Relaxed structures: Bi2Sb2SeTe5

One point defect at a time was put into Bi2Sb2SeTe5: Bi-on-Sb antisite (next to 6 Te); Bi vacancy (site 2 of 2); Se-on-Bi antisite (site 2 of 2). The perfect cell has 30 atoms. Its lattice was held, and the atoms relaxed.

Bi2Sb2SeTe5 (Cm), relaxed in r2SCAN+D3(BJ) (VASP):
{"group": "Cm", "cell": {"a": 7.436, "b": 4.293, "c": 20.645, "beta": 96.9}, "sites": [["Bi", "2a", 0.1972, 0, 0.5914], ["Bi", "2a", 0.3035, 0, 0.9107], ["Sb", "2a", 0.2031, 0.5, 0.1093], ["Sb", "2a", 0.2978, 0.5, 0.3934], ["Se", "2a", 0.3924, 0, 0.1773], ["Te", "2a", 0.0047, 0, 0.0138], ["Te", "2a", 0.1037, 0, 0.3116], ["Te", "2a", 0.1078, 0.5, 0.8242], ["Te", "2a", 0.3929, 0.5, 0.678], ["Te", "2a", 0.4968, 0, 0.4903]]}

A neutral Bi-on-Sb antisite (next to 6 Te) in Bi2Sb2SeTe5 (Cm), 30-atom cell, relaxed in r2SCAN+D3(BJ) (VASP):
30
Lattice="0 7.4356 0 6.4394 3.7178 0 -2.1465 -1.2393 -20.4961" pbc="T T T"
Bi 0.002 0.001 -18.657
Bi 2.148 3.715 -18.657
Bi 4.291 7.438 -18.657
Te 2.145 1.239 -16.881
Te -0.001 4.956 -16.889
Te 4.292 4.957 -16.889
Te 0 2.479 -13.917
Te 4.295 2.48 -13.932
Te 2.147 6.196 -13.917
Bi -0.011 -0.006 -12.152
Bi 2.157 3.711 -12.153
Bi 4.292 7.448 -12.153
Te 2.134 1.232 -10.084
Te 0.013 4.949 -10.085
Te 4.292 4.972 -10.085
Sb 0 2.478 -8.051
Bi 4.293 2.478 -8.077
Sb 2.146 6.196 -8.051
Te 0.063 0.036 -6.361
Te 2.081 3.754 -6.362
Te 4.291 7.361 -6.362
Se 2.166 1.25 -3.615
Se 4.292 4.938 -3.614
Se -0.017 4.966 -3.614
Sb 0.001 2.48 -2.224
Sb 4.293 2.478 -2.223
Sb 2.148 6.196 -2.224
Te 0.011 0.007 -0.268
Te 2.137 3.724 -0.271
Te 4.294 7.424 -0.271

A neutral Bi-on-Sb antisite (next to 6 Te) in Bi2Sb2SeTe5 (Cm), 30-atom cell, relaxed in PBE+D3(BJ) (VASP):
30
Lattice="0 7.4273 0 6.4322 3.7136 0 -2.1441 -1.2379 -19.7926" pbc="T T T"
Bi 0.003 0.002 -17.972
Bi 2.147 3.712 -17.972
Bi 4.288 7.431 -17.972
Te 2.141 1.236 -16.175
Te -0.001 4.95 -16.182
Te 4.286 4.952 -16.182
Te 0.001 2.477 -13.57
Te 4.292 2.478 -13.589
Te 2.146 6.19 -13.57
Bi -0.013 -0.008 -11.782
Bi 2.155 3.706 -11.783
Bi 4.287 7.441 -11.783
Te 2.123 1.226 -9.732
Te 0.018 4.938 -9.734
Te 4.286 4.974 -9.734
Sb -0.002 2.474 -7.717
Bi 4.286 2.474 -7.727
Sb 2.141 6.188 -7.717
Te 0.052 0.03 -6.008
Te 2.082 3.743 -6.008
Te 4.282 7.359 -6.008
Se 2.167 1.251 -3.616
Se 4.29 4.931 -3.616
Se -0.017 4.964 -3.616
Sb 0.003 2.478 -2.207
Sb 4.29 2.477 -2.198
Sb 2.148 6.191 -2.207
Te 0.013 0.008 -0.274
Te 2.137 3.721 -0.275
Te 4.291 7.417 -0.275

A neutral Bi vacancy (site 2 of 2) in Bi2Sb2SeTe5 (Cm), 30-atom cell, relaxed in r2SCAN+D3(BJ) (VASP):
29
Lattice="0 7.4356 0 6.4394 3.7178 0 -2.1465 -1.2393 -20.4961" pbc="T T T"
Bi -0.014 -0.008 -18.546
Bi 2.133 3.71 -18.546
Bi 4.285 7.431 -18.528
Te 2.12 1.242 -16.771
Te 4.282 4.933 -16.771
Te -0.004 4.955 -16.756
Te 2.246 6.254 -14.018
Te -0.131 2.549 -13.921
Te 4.289 9.765 -13.921
Bi 2.148 3.743 -12.48
Bi 0.023 7.424 -12.48
Te 0.008 4.962 -10.002
Te 4.305 5.007 -10.023
Te 2.196 8.661 -10.023
Sb 0.054 2.471 -8.199
Sb 4.313 2.529 -8.199
Sb 2.147 6.196 -8.191
Te 4.331 7.457 -6.474
Te 0.018 0.013 -6.449
Te 2.166 3.727 -6.449
Se 2.13 1.237 -3.569
Se -0.022 4.944 -3.567
Se 4.283 4.944 -3.569
Sb -0.015 2.474 -2.16
Sb 4.282 9.903 -2.16
Sb 2.138 6.192 -2.148
Te 2.13 3.712 -0.201
Te -0.013 7.425 -0.201
Te 4.276 7.426 -0.202

A neutral Bi vacancy (site 2 of 2) in Bi2Sb2SeTe5 (Cm), 30-atom cell, relaxed in PBE+D3(BJ) (VASP):
29
Lattice="0 7.4273 0 6.4322 3.7136 0 -2.1441 -1.2379 -19.7926" pbc="T T T"
Bi 2.132 3.707 -17.861
Bi -0.011 7.42 -17.861
Bi 4.294 7.431 -17.795
Te 2.092 1.262 -16.045
Te 4.283 4.894 -16.045
Te 0.03 4.969 -16.01
Te 2.279 6.267 -13.59
Te -0.204 2.578 -13.47
Te 4.275 9.676 -13.47
Bi 2.139 3.732 -11.969
Bi 0.014 7.414 -11.969
Te 4.289 5.037 -9.769
Te 2.219 8.623 -9.769
Te -0.017 4.942 -9.737
Sb 0.07 2.452 -7.903
Sb 4.302 2.548 -7.903
Sb 2.126 6.179 -7.879
Te 4.325 7.448 -6.182
Te 0.008 0.013 -6.135
Te 2.159 3.714 -6.135
Se 2.134 1.253 -3.614
Se -0.025 4.937 -3.609
Se 4.296 4.935 -3.614
Sb -0.012 2.481 -2.163
Sb 4.287 9.891 -2.163
Sb 2.149 6.192 -2.146
Te 2.127 3.718 -0.214
Te -0.005 7.411 -0.214
Te 4.279 7.422 -0.209

A neutral Se-on-Bi antisite (site 2 of 2) in Bi2Sb2SeTe5 (Cm), 30-atom cell, relaxed in r2SCAN+D3(BJ) (VASP):
30
Lattice="0 7.4356 0 6.4394 3.7178 0 -2.1465 -1.2393 -20.4961" pbc="T T T"
Bi -0.032 -0.012 -18.632
Bi 2.12 3.696 -18.632
Bi 4.281 7.429 -18.625
Te 2.101 1.239 -16.845
Te -0.019 4.946 -16.846
Te 4.27 4.918 -16.845
Te 2.007 6.116 -14.026
Te -0.21 2.587 -13.756
Te 4.282 9.678 -13.756
Se 4.416 7.507 -12.201
Bi 2.16 3.797 -12.091
Bi 0.075 7.408 -12.091
Te 4.322 5.055 -10.149
Te 2.245 8.651 -10.149
Te 0.094 5.011 -10.04
Sb 2.17 6.21 -8.197
Sb 0.052 2.479 -8.103
Sb 4.319 2.524 -8.103
Te 0.025 0.019 -6.446
Te 2.176 3.73 -6.446
Te 4.386 7.489 -6.446
Se -0.039 4.935 -3.62
Se 4.28 4.959 -3.619
Se 2.142 8.663 -3.619
Sb -0.029 2.484 -2.232
Sb 2.151 6.199 -2.2
Sb 4.283 9.886 -2.232
Te 4.267 7.42 -0.271
Te 2.117 3.714 -0.241
Te -0.018 7.411 -0.241

A neutral Se-on-Bi antisite (site 2 of 2) in Bi2Sb2SeTe5 (Cm), 30-atom cell, relaxed in PBE+D3(BJ) (VASP):
30
Lattice="0 7.4273 0 6.4322 3.7136 0 -2.1441 -1.2379 -19.7926" pbc="T T T"
Bi 2.135 3.71 -17.949
Bi -0.008 7.421 -17.949
Bi 4.283 7.424 -17.913
Te 2.092 1.258 -16.13
Te 4.28 4.897 -16.13
Te 0.023 4.965 -16.118
Te 2.095 6.161 -13.637
Te -0.212 2.575 -13.408
Te 4.268 9.67 -13.408
Bi 2.138 3.753 -11.754
Bi 0.031 7.403 -11.754
Se 4.329 7.451 -11.736
Te 4.303 5.062 -9.821
Te 2.247 8.622 -9.821
Te 0.032 4.97 -9.714
Sb 0.04 2.469 -7.773
Sb 4.302 2.514 -7.773
Sb 2.126 6.179 -7.832
Te 2.153 3.725 -6.083
Te 0.014 7.429 -6.083
Te 4.348 7.462 -6.103
Se -0.015 4.943 -3.641
Se 4.294 4.961 -3.637
Se 2.155 8.665 -3.637
Sb -0.002 2.487 -2.214
Sb 2.16 6.199 -2.186
Sb 4.297 9.896 -2.214
Te 2.128 3.723 -0.255
Te 0 7.408 -0.255
Te 4.287 7.427 -0.27
